Relaxed structures: CaLa2Zn3

In CaLa2Zn3, one Zn atom in 12 (next to 4 Ca and 4 La) was replaced by Li, Ag or Cd. All runs used one cell of 24 atoms, in which the atoms and the lattice relaxed.

CaLa2Zn3 (P4/mmm), relaxed in PBEsol:
{"group": "P4/mmm", "cell": {"a": 3.682, "c": 10.979}, "sites": [["Ca", "1a", 0, 0, 0], ["La", "2g", 0, 0, 0.3341], ["Zn", "1d", 0.5, 0.5, 0.5], ["Zn", "2h", 0.5, 0.5, 0.1672]]}

Li substituting for Zn (next to 4 Ca and 4 La) in CaLa2Zn3 (P4/mmm), 1 in 12, relaxed in r2SCAN:
{"group": "I4mm", "cell": {"a": 7.479, "c": 22.426}, "sites": [["Ca", "8c", 0.2483, 0.2483, 0.7482], ["La", "8c", 0.2375, 0.2375, 0.9189], ["La", "8c", 0.2421, 0.2421, 0.5833], ["Li", "2a", 0, 0, 0.3382], ["Zn", "2a", 0, 0, 0.0115], ["Zn", "2a", 0, 0, 0.1624], ["Zn", "2a", 0, 0, 0.4878], ["Zn", "2a", 0, 0, 0.6708], ["Zn", "2a", 0, 0, 0.8277], ["Zn", "4b", 0, 0.5, 0.0008], ["Zn", "4b", 0, 0.5, 0.1659], ["Zn", "4b", 0, 0.5, 0.3334]]}

Li substituting for Zn (next to 4 Ca and 4 La) in CaLa2Zn3 (P4/mmm), 1 in 12, relaxed in PBEsol:
{"group": "I4mm", "cell": {"a": 7.378, "c": 22.05}, "sites": [["Ca", "8c", 0.248, 0.248, 0.7483], ["La", "8c", 0.2392, 0.2392, 0.919], ["La", "8c", 0.2443, 0.2443, 0.583], ["Li", "2a", 0, 0, 0.3374], ["Zn", "2a", 0, 0, 0.0095], ["Zn", "2a", 0, 0, 0.1631], ["Zn", "2a", 0, 0, 0.4897], ["Zn", "2a", 0, 0, 0.6692], ["Zn", "2a", 0, 0, 0.8292], ["Zn", "4b", 0, 0.5, 0.0007], ["Zn", "4b", 0, 0.5, 0.1656], ["Zn", "4b", 0, 0.5, 0.3339]]}

Li substituting for Zn (next to 4 Ca and 4 La) in CaLa2Zn3 (P4/mmm), 1 in 12, relaxed in HSE06:
{"group": "I4mm", "cell": {"a": 7.565, "c": 22.597}, "sites": [["Ca", "8c", 0.2463, 0.2463, 0.7486], ["La", "8c", 0.2461, 0.2461, 0.9198], ["La", "8c", 0.2493, 0.2493, 0.5823], ["Li", "2a", 0, 0, 0.3333], ["Zn", "2a", 0, 0, 0.0035], ["Zn", "2a", 0, 0, 0.1652], ["Zn", "2a", 0, 0, 0.4961], ["Zn", "2a", 0, 0, 0.664], ["Zn", "2a", 0, 0, 0.8349], ["Zn", "4b", 0, 0.5, 0.0007], ["Zn", "4b", 0, 0.5, 0.1643], ["Zn", "4b", 0, 0.5, 0.3352]]}

Ag substituting for Zn (next to 4 Ca and 4 La) in CaLa2Zn3 (P4/mmm), 1 in 12, relaxed in r2SCAN:
{"group": "I4mm", "cell": {"a": 7.478, "c": 22.335}, "sites": [["Ag", "2a", 0, 0, 0.3307], ["Ca", "8c", 0.2491, 0.2491, 0.7495], ["La", "8c", 0.2484, 0.2484, 0.0833], ["La", "8c", 0.2492, 0.2492, 0.9177], ["Zn", "2a", 0, 0, 0.1669], ["Zn", "2a", 0, 0, 0.5015], ["Zn", "2a", 0, 0, 0.6653], ["Zn", "2a", 0, 0, 0.8337], ["Zn", "2a", 0, 0, 0.9999], ["Zn", "4b", 0, 0.5, 0.0002], ["Zn", "4b", 0, 0.5, 0.1668], ["Zn", "4b", 0, 0.5, 0.333]]}

Ag substituting for Zn (next to 4 Ca and 4 La) in CaLa2Zn3 (P4/mmm), 1 in 12, relaxed in PBEsol:
{"group": "I4mm", "cell": {"a": 7.372, "c": 21.974}, "sites": [["Ag", "2a", 0, 0, 0.3309], ["Ca", "8c", 0.2491, 0.2491, 0.7496], ["La", "8c", 0.248, 0.248, 0.083], ["La", "8c", 0.2494, 0.2494, 0.9177], ["Zn", "2a", 0, 0, 0.167], ["Zn", "2a", 0, 0, 0.5019], ["Zn", "2a", 0, 0, 0.665], ["Zn", "2a", 0, 0, 0.834], ["Zn", "2a", 0, 0, 0.9996], ["Zn", "4b", 0, 0.5, 0.0003], ["Zn", "4b", 0, 0.5, 0.1664], ["Zn", "4b", 0, 0.5, 0.3334]]}

Ag substituting for Zn (next to 4 Ca and 4 La) in CaLa2Zn3 (P4/mmm), 1 in 12, relaxed in HSE06:
{"group": "I4mm", "cell": {"a": 7.553, "c": 22.538}, "sites": [["Ag", "2a", 0, 0, 0.3333], ["Ca", "8c", 0.2497, 0.2497, 0.7497], ["La", "8c", 0.2488, 0.2488, 0.0822], ["La", "8c", 0.2493, 0.2493, 0.9185], ["Zn", "2a", 0, 0, 0.0004], ["Zn", "2a", 0, 0, 0.1645], ["Zn", "2a", 0, 0, 0.501], ["Zn", "2a", 0, 0, 0.6638], ["Zn", "2a", 0, 0, 0.8353], ["Zn", "4b", 0, 0.5, 0.0003], ["Zn", "4b", 0, 0.5, 0.165], ["Zn", "4b", 0, 0.5, 0.3347]]}

Cd substituting for Zn (next to 4 Ca and 4 La) in CaLa2Zn3 (P4/mmm), 1 in 12, relaxed in r2SCAN:
{"group": "I4mm", "cell": {"a": 7.481, "c": 22.4}, "sites": [["Ca", "8c", 0.2488, 0.2488, 0.2487], ["Cd", "2a", 0, 0, 0.3379], ["La", "8c", 0.2362, 0.2362, 0.9185], ["La", "8c", 0.2406, 0.2406, 0.5831], ["Zn", "2a", 0, 0, 0.0126], ["Zn", "2a", 0, 0, 0.16], ["Zn", "2a", 0, 0, 0.4884], ["Zn", "2a", 0, 0, 0.6731], ["Zn", "2a", 0, 0, 0.8256], ["Zn", "4b", 0, 0.5, 0.0007], ["Zn", "4b", 0, 0.5, 0.1664], ["Zn", "4b", 0, 0.5, 0.3334]]}

Cd substituting for Zn (next to 4 Ca and 4 La) in CaLa2Zn3 (P4/mmm), 1 in 12, relaxed in PBEsol:
{"group": "I4mm", "cell": {"a": 7.39, "c": 22.049}, "sites": [["Ca", "8c", 0.248, 0.248, 0.7487], ["Cd", "2a", 0, 0, 0.3335], ["La", "8c", 0.2424, 0.2424, 0.9188], ["La", "8c", 0.2473, 0.2473, 0.5828], ["Zn", "2a", 0, 0, 0.0059], ["Zn", "2a", 0, 0, 0.1647], ["Zn", "2a", 0, 0, 0.4955], ["Zn", "2a", 0, 0, 0.6671], ["Zn", "2a", 0, 0, 0.8313], ["Zn", "4b", 0, 0.5, 0.0008], ["Zn", "4b", 0, 0.5, 0.1655], ["Zn", "4b", 0, 0.5, 0.3342]]}

Cd substituting for Zn (next to 4 Ca and 4 La) in CaLa2Zn3 (P4/mmm), 1 in 12, relaxed in HSE06:
{"group": "I4mm", "cell": {"a": 7.568, "c": 22.636}, "sites": [["Ca", "8c", 0.2473, 0.2473, 0.7488], ["Cd", "2a", 0, 0, 0.333], ["La", "8c", 0.2457, 0.2457, 0.9195], ["La", "8c", 0.2493, 0.2493, 0.5819], ["Zn", "2a", 0, 0, 0.0029], ["Zn", "2a", 0, 0, 0.1651], ["Zn", "2a", 0, 0, 0.4982], ["Zn", "2a", 0, 0, 0.6644], ["Zn", "2a", 0, 0, 0.8344], ["Zn", "4b", 0, 0.5, 0.0007], ["Zn", "4b", 0, 0.5, 0.1641], ["Zn", "4b", 0, 0.5, 0.3356]]}
